Relaxed structures: GeCl3

Hydrostatic pressure was applied to GeCl3. The atoms and the lattice relaxed at each pressure.

GeCl3 (R-3), relaxed in rev-vdW-DF2 (VASP):
{"group": "R-3", "cell": {"a": 6.276, "c": 21.035}, "sites": [["Cl", "18f", 0.005, 0.6795, 0.0918], ["Ge", "6c", 0, 0, 0.0581]]}

GeCl3 (R-3), at 1 GPa, relaxed in HSE06+D3 (VASP):
{"group": "R-3", "cell": {"a": 6.197, "c": 20.924}, "sites": [["Cl", "18f", 0.0044, 0.3249, 0.091], ["Ge", "6c", 0, 0, 0.0577]]}

GeCl3 (R-3), at 1 GPa, relaxed in rev-vdW-DF2 (VASP):
{"group": "R-3", "cell": {"a": 6.095, "c": 20.393}, "sites": [["Cl", "18f", 0.0014, 0.6648, 0.2403], ["Ge", "6c", 0, 0, 0.0594]]}

GeCl3 (R-3), at 1 GPa, relaxed in r2SCAN+D3(BJ) (VASP):
{"group": "R-3", "cell": {"a": 6.087, "c": 20.363}, "sites": [["Cl", "18f", 0.0016, 0.6633, 0.7593], ["Ge", "6c", 0, 0, 0.059]]}

GeCl3 (R-3), at 2 GPa, relaxed in HSE06+D3 (VASP):
{"group": "R-3", "cell": {"a": 6.057, "c": 20.411}, "sites": [["Cl", "18f", 0.0013, 0.6632, 0.7588], ["Ge", "6c", 0, 0, 0.0588]]}

GeCl3 (R-3), at 2 GPa, relaxed in rev-vdW-DF2 (VASP):
{"group": "R-3", "cell": {"a": 5.99, "c": 19.954}, "sites": [["Cl", "18f", 0.0023, 0.3406, 0.0935], ["Ge", "6c", 0, 0, 0.0602]]}

GeCl3 (R-3), at 2 GPa, relaxed in r2SCAN+D3(BJ) (VASP):
{"group": "R-3", "cell": {"a": 5.987, "c": 19.943}, "sites": [["Cl", "18f", 0.0014, 0.6706, 0.4266], ["Ge", "6c", 0, 0, 0.0598]]}

GeCl3 (R-3), at 3 GPa, relaxed in HSE06+D3 (VASP):
{"group": "R-3", "cell": {"a": 5.961, "c": 20.03}, "sites": [["Cl", "18f", 0.0011, 0.6705, 0.4261], ["Ge", "6c", 0, 0, 0.0595]]}

GeCl3 (R-3), at 3 GPa, relaxed in rev-vdW-DF2 (VASP):
{"group": "R-3", "cell": {"a": 5.915, "c": 19.603}, "sites": [["Cl", "18f", 0.0016, 0.6567, 0.0938], ["Ge", "6c", 0, 0, 0.0609]]}

GeCl3 (R-3), at 3 GPa, relaxed in r2SCAN+D3(BJ) (VASP):
{"group": "R-3", "cell": {"a": 5.913, "c": 19.627}, "sites": [["Cl", "18f", 0.0019, 0.3414, 0.0935], ["Ge", "6c", 0, 0, 0.0604]]}

GeCl3 (R-3), at 4 GPa, relaxed in HSE06+D3 (VASP):
{"group": "R-3", "cell": {"a": 5.889, "c": 19.735}, "sites": [["Cl", "18f", 0.0022, 0.661, 0.0931], ["Ge", "6c", 0, 0, 0.06]]}

GeCl3 (R-3), at 4 GPa, relaxed in rev-vdW-DF2 (VASP):
{"group": "R-3", "cell": {"a": 5.857, "c": 19.297}, "sites": [["Cl", "18f", 0.0011, 0.6525, 0.0939], ["Ge", "6c", 0, 0, 0.0614]]}

GeCl3 (R-3), at 4 GPa, relaxed in r2SCAN+D3(BJ) (VASP):
{"group": "R-3", "cell": {"a": 5.855, "c": 19.343}, "sites": [["Cl", "18f", 0.0013, 0.6564, 0.0936], ["Ge", "6c", 0, 0, 0.0609]]}
